Crystal record: Bi4Sb4TeSe11 (Pm)

Bi4Sb4TeSe11 was derived from BiSbTe3 (R-3m; itself made from Bi2Te3 by substitution) by replacing 91.7% of the Te by Se in an ordered pattern.

Method
PBE+D3(BJ): plane-wave DFT (VASP), gave the structure
HSE06: hybrid DFT (VASP), at the PBE+D3(BJ) geometry

Computing times, on virtual CPUs of a shared server
Method | k-points | One run
PBE+D3(BJ) (VASP) | 5×3×1 | 4.2 min on 2 CPUs
r2SCAN+D3(BJ) (VASP) | 5×3×1 | 22 min on 1 CPU
HSE06 (VASP) | 3×2×1 | 10 min on 6 CPUs
One run is the wall time to compute the 20-atom cell from scratch, at fixed geometry with those k-points, plus any analysis of its bands, orbitals and charges, which differs between methods.

Spin-orbit coupling is left out of the properties listed below, though the crystal holds Bi and Te.

Structure
The crystal is monoclinic (Pm). Its primitive cell in fractional coordinates:
a, b, c = 4.104, 7.111, 19.1 Å; α, β, γ = 97.18°, 90°, 90°
Sb 0 0.6984 0.1007
Sb 0.5 0.1996 0.0999
Sb 0.5 0.8084 0.9076
Sb 0 0.2981 0.909
Se 0.5 0.1071 0.827
Se 0 0.0022 0.0053
Se 0.5 0.4995 0.0034
Se 0 0.8989 0.6842
Se 0.5 0.3919 0.6832
Se 0.5 0.6029 0.3102
Se 0 0.1043 0.3111
Se 0 0.5013 0.4979
Se 0.5 0.9981 0.497
Se 0 0.3939 0.1802
Se 0.5 0.8917 0.1803
Te 0 0.6057 0.8146
Bi 0 0.7985 0.3945
Bi 0.5 0.2998 0.3955
Bi 0.5 0.701 0.6003
Bi 0 0.1987 0.5981

Bi has 6 Se at 2.85 to 3.07 Å.

Properties
Property | PBE+D3(BJ) | HSE06
Band gap (eV) | 0.12 | 0.30
Formation energy (eV/atom) | −0.325 | n/a
Volume per atom (Å³) | 27.65 | n/a

The PBE+D3(BJ) gap is so narrow that the bands may be crossed or inverted.

Stability
Its PBE+D3(BJ) energy of mixing from BiSbTe3 and BiSbSe3 in the C2/m structure is −4 meV/atom.